Relaxed structures: ZrTiN2

The amount of Sn in ZrTiN2 was varied, by putting it in place of one Ti atom (site 2 of 4) in cells of 32 and 16 atoms. In each cell the atoms and the lattice relaxed.

ZrTiN2 (P4mm), relaxed in r2SCAN+SOC:
{"group": "P4mm", "cell": {"a": 3.138, "c": 17.748}, "sites": [["N", "1a", 0, 0, 0.2522], ["N", "1a", 0, 0, 0.5018], ["N", "1a", 0, 0, 0.7522], ["N", "1a", 0, 0, 0.9951], ["N", "1b", 0.5, 0.5, 0.1254], ["N", "1b", 0.5, 0.5, 0.3766], ["N", "1b", 0.5, 0.5, 0.6278], ["N", "1b", 0.5, 0.5, 0.8691], ["Ti", "1a", 0, 0, 0.8679], ["Ti", "1b", 0.5, 0.5, 0.2504], ["Ti", "1b", 0.5, 0.5, 0.5023], ["Ti", "1b", 0.5, 0.5, 0.7548], ["Zr", "1a", 0, 0, 0.129], ["Zr", "1a", 0, 0, 0.377], ["Zr", "1a", 0, 0, 0.6265], ["Zr", "1b", 0.5, 0.5, 0.9921]]}

Sn substituting for Ti (site 2 of 4) in ZrTiN2 (P4mm), 12.5% Sn, relaxed in r2SCAN:
32
Lattice="-3.1588 3.1588 0 -3.1588 -3.1588 0 3.1588 0 17.9279" pbc="T T T"
N -1.579 -1.579 2.214
N -1.579 1.579 2.224
Zr -3.159 0 2.28
Zr 0 0 2.28
Ti -1.579 -1.579 4.419
Ti -1.579 1.579 4.438
N -3.159 0 4.457
N 0 0 4.457
N -1.579 -1.579 6.648
Zr -3.159 0 6.621
Zr 0 0 6.621
N -1.579 1.579 6.703
Sn -1.579 -1.579 8.99
N -3.159 0 8.999
N 0 0 8.999
Ti -1.579 1.579 9.035
N -1.579 -1.579 11.348
N -1.579 1.579 11.313
Zr -3.159 0 11.355
Zr 0 0 11.355
N -3.159 0 13.542
N 0 0 13.542
Ti -1.579 -1.579 13.597
Ti -1.579 1.579 13.576
N -1.579 -1.579 15.628
Ti -3.159 0 15.593
Ti 0 0 15.593
N -1.579 1.579 15.604
Zr -1.579 -1.579 17.802
N -3.159 0 17.84
N 0 0 17.84
Zr -1.579 1.579 17.789

Sn substituting for Ti (site 2 of 4) in ZrTiN2 (P4mm), 12.5% Sn, relaxed in PBEsol:
32
Lattice="-3.1389 3.1389 0 -3.1389 -3.1389 0 3.1389 0 17.7726" pbc="T T T"
N -1.569 -1.569 2.206
Zr -3.139 0 2.243
Zr 0 0 2.243
N -1.569 1.569 2.223
Ti -1.569 -1.569 4.379
N -3.139 0 4.413
N 0 0 4.413
Ti -1.569 1.569 4.408
N -1.569 -1.569 6.573
Zr -3.139 0 6.572
Zr 0 0 6.572
N -1.569 1.569 6.642
Sn -1.569 -1.569 8.914
N -3.139 0 8.92
N 0 0 8.92
Ti -1.569 1.569 8.941
N -1.569 1.569 11.203
N -1.569 -1.569 11.257
Zr -3.139 0 11.255
Zr 0 0 11.255
N -3.139 0 13.433
N 0 0 13.433
Ti -1.569 1.569 13.442
Ti -1.569 -1.569 13.469
N -1.569 -1.569 15.492
Ti -3.139 0 15.471
Ti 0 0 15.471
N -1.569 1.569 15.468
Zr -1.569 -1.569 17.663
N -3.139 0 17.68
N 0 0 17.68
Zr -1.569 1.569 17.652

Sn substituting for Ti (site 2 of 4) in ZrTiN2 (P4mm), 12.5% Sn, relaxed in r2SCAN+SOC:
32
Lattice="-3.1589 3.1589 0 -3.1589 -3.1589 0 3.1589 0 17.9284" pbc="T T T"
N -1.579 -1.579 2.214
N -1.579 1.579 2.224
Zr -3.159 0 2.28
Zr 0 0 2.28
Ti -1.579 -1.579 4.419
Ti -1.579 1.579 4.438
N -3.159 0 4.457
N 0 0 4.457
N -1.579 -1.579 6.649
Zr -3.159 0 6.621
Zr 0 0 6.621
N -1.579 1.579 6.703
Sn -1.579 -1.579 8.99
N -3.159 0 9
N 0 0 9
Ti -1.579 1.579 9.035
N -1.579 -1.579 11.349
N -1.579 1.579 11.313
Zr -3.159 0 11.355
Zr 0 0 11.355
N -3.159 0 13.542
N 0 0 13.542
Ti -1.579 -1.579 13.598
Ti -1.579 1.579 13.577
N -1.579 -1.579 15.628
Ti -3.159 0 15.593
Ti 0 0 15.593
N -1.579 1.579 15.605
Zr -1.579 -1.579 17.802
N -3.159 0 17.841
N 0 0 17.841
Zr -1.579 1.579 17.789

Sn substituting for Ti (site 2 of 4) in ZrTiN2 (P4mm), 25% Sn, relaxed in r2SCAN:
16
Lattice="3.1768 0 0 0 3.1768 0 0 0 18.2614" pbc="T T T"
N 1.588 1.588 2.2
Zr 0 0 2.285
N 0 0 4.449
Ti 1.588 1.588 4.414
Zr 0 0 6.567
N 1.588 1.588 6.7
N 0 0 9.176
Sn 1.588 1.588 9.166
N 1.588 1.588 11.631
Zr 0 0 11.762
N 0 0 13.884
Ti 1.588 1.588 13.938
Ti 0 0 15.91
N 1.588 1.588 15.968
Zr 1.588 1.588 18.129
N 0 0 18.172

Sn substituting for Ti (site 2 of 4) in ZrTiN2 (P4mm), 25% Sn, relaxed in PBEsol:
16
Lattice="3.156 0 0 0 3.156 0 0 0 18.1146" pbc="T T T"
Zr 0 0 2.245
N 1.578 1.578 2.202
N 0 0 4.405
Ti 1.578 1.578 4.382
Zr 0 0 6.522
N 1.578 1.578 6.632
N 0 0 9.096
Sn 1.578 1.578 9.094
N 1.578 1.578 11.543
Zr 0 0 11.661
N 0 0 13.785
Ti 1.578 1.578 13.811
Ti 0 0 15.803
N 1.578 1.578 15.834
N 0 0 18.019
Zr 1.578 1.578 17.999

Sn substituting for Ti (site 2 of 4) in ZrTiN2 (P4mm), 25% Sn, relaxed in r2SCAN+SOC:
16
Lattice="3.1768 0 0 0 3.1768 0 0 0 18.262" pbc="T T T"
N 1.588 1.588 2.2
Zr 0 0 2.285
N 0 0 4.45
Ti 1.588 1.588 4.414
Zr 0 0 6.567
N 1.588 1.588 6.701
N 0 0 9.176
Sn 1.588 1.588 9.167
N 1.588 1.588 11.632
Zr 0 0 11.762
N 0 0 13.884
Ti 1.588 1.588 13.939
Ti 0 0 15.911
N 1.588 1.588 15.969
Zr 1.588 1.588 18.129
N 0 0 18.173
